Relaxed structures: Bi2O3

In Bi2O3, a fraction x of the Bi atoms was replaced by Sb. Every composition used one cell of 20 atoms with 8 of these sites, and the atoms and the lattice relaxed.

Bi2O3 (P21/c), relaxed in PBEsol (VASP):
{"group": "P2_1/c", "cell": {"a": 5.856, "b": 8.08, "c": 7.411, "beta": 112.29}, "sites": [["Bi", "4e", 0.0214, 0.188, 0.3678], ["Bi", "4e", 0.4596, 0.5443, 0.724], ["O", "4e", 0.2292, 0.5327, 0.9863], ["O", "4e", 0.2644, 0.5514, 0.3764], ["O", "4e", 0.2775, 0.2047, 0.2074]]}

Sb2O3 (P21/c), relaxed in PBEsol (VASP):
{"group": "P2_1/c", "cell": {"a": 5.532, "b": 8.64, "c": 7.361, "beta": 113.61}, "sites": [["O", "4e", 0.2388, 0.5221, 0.0071], ["O", "4e", 0.2669, 0.1603, 0.2093], ["O", "4e", 0.2676, 0.5342, 0.371], ["Sb", "4e", 0.0133, 0.1589, 0.3531], ["Sb", "4e", 0.4429, 0.5436, 0.7157]]}
